Crystal record: Ag2ZnGeSeTe3 (Cm)

This crystal was derived from Ag2CdGeSeTe3 (Cm) by replacing Cd by Zn.

Method
We optimised the atoms and lattice with plane-wave r2SCAN in our DFT code, keeping the symmetry. We then ran LAK (VASP) on the result. For comparison we relaxed it with PBEsol (our DFT code) and the machine-learned potential PET-MAD-S 1.6.

Computing times, on virtual CPUs of a shared AMD EPYC server
Method | k-points | One run
r2SCAN (our DFT code) | 7×7×6 | 4.3 min on 1 CPU
PBEsol (our DFT code) | 7×7×6 | 2.7 min on 1 CPU
OFR2 (VASP) | 7×7×6 | not given
r2SCAN+SOC (our DFT code) | 7×7×6 | 3.1 min on 4 CPUs
LAK (VASP) | 7×7×6 | not given
HSE06 (our DFT code) | 7×7×6 | 2 min on 12 CPUs
PET-MAD-S 1.6 | n/a | under 1 s on 1 CPU
One run is the wall time to compute the 8-atom cell from scratch, at fixed geometry with those k-points, plus any analysis of its bands, orbitals and charges, which differs between methods.

Spin-orbit coupling is left out of the properties listed below, though the crystal holds Te. The density of states is a broadened average over interpolated bands, and can be 20% or more from the value at the Fermi level itself.

Properties
Property | Method and value
Band gap (eV) | r2SCAN gives 0.00, PBEsol gives 0.00, LAK gives 0.10
Formation energy (eV/atom) | r2SCAN gives −0.227, PBEsol gives −0.131, PET-MAD-S 1.6 gives −0.246
Volume per atom (Å³) | r2SCAN gives 29.09, PBEsol gives 28.27, PET-MAD-S 1.6 gives 29.11
Bulk modulus (GPa) | PET-MAD-S 1.6 gives 47
Density of states at E_F (states/eV per atom) | r2SCAN gives 0.06, PBEsol gives 0.13
Highest phonon at Γ (cm⁻¹) | r2SCAN gives 236, PBEsol gives 230, PET-MAD-S 1.6 gives 231

It has no band gap in r2SCAN.

Stability
At 0 K, r2SCAN finds no imaginary vibration at the zone centre.

Structure
{"space_group": "Cm (No. 8)", "abc_angstrom": [8.452, 8.583, 7.663], "angles": [90, 123.12, 90], "sites": [["Ge", "2a", 0.9948, 0, 0.5155], ["Se", "2a", 0.8691, 0, 0.7345], ["Ag", "4b", 0.0009, 0.2345, 0.9988], ["Zn", "2a", 0.5135, 0, 0.5188], ["Te", "2a", 0.3673, 0, 0.757], ["Te", "4b", 0.3876, 0.2531, 0.2762]]}